Orthorhombic Al2ZrO5 from first principles

The starting structure is that of Al2HfO5 (Cmcm), with Hf replaced by Zr.

Method
Structure relaxed by r2SCAN in the program VASP. Also run on that structure: the hybrid PBE0@PBE (GPAW). Relaxed separately: PBEsol (VASP).

Computing times, on virtual CPUs of a shared server
Method | k-points | One run
r2SCAN (VASP) | 8×8×3 | not given
r2SCAN (GPAW) | 8×8×3 | 14 min on 8 CPUs
PBEsol (VASP) | 8×8×3 | not given
mBJ (VASP) | 8×8×3 | not given
PBE0@PBE (GPAW) | 4×4×2 | 11 min on 4 CPUs
One run is the wall time to compute the 16-atom cell from scratch, at fixed geometry with those k-points, plus any analysis of its bands, orbitals and charges, which differs between methods.

A machine-learned potential finds that this structure, once disturbed, distorts and gains at least 9 meV per atom.

Structure
Orthorhombic, Cmcm (No. 63), with a = 3.632 Å, b = 9.538 Å, c = 10.289 Å
O 8f (0, 0.310, 0.0605), 8f (0, 0.040, 0.1121), 4c (0, 0.220, 3/4)
Al 8f (0, 0.137, 0.5466)
Zr 4c (0, 0.187, 1/4)

Zr has 6 O at 2.00 to 2.27 Å; Al has 6 O at 1.82 to 2.24 Å.

Stability
At 0 K, the machine-learned potential MACE-MPA-0 finds it unstable, with imaginary vibration at the zone centre (down to 66i cm⁻¹).

Properties
Property | Method and value
Band gap (eV) | r2SCAN gives 5.32, PBE0@PBE gives 7.50, PBEsol gives 4.75
Formation energy (eV/atom) | r2SCAN gives −3.426, PBEsol gives −3.204
Volume per atom (Å³) | r2SCAN gives 11.14, PBEsol gives 11.13
Harmonic-mean electron mass (m_e) | r2SCAN gives 1.491, PBEsol gives 1.494
Harmonic-mean hole mass (m_e) | r2SCAN gives 1.18, PBEsol gives 1.13

In r2SCAN the gap is indirect; the valence edge is mainly O p; the conduction edge is mainly Zr d. mBJ in the program VASP disagrees on the harmonic-mean electron mass, giving 4.481 m_e.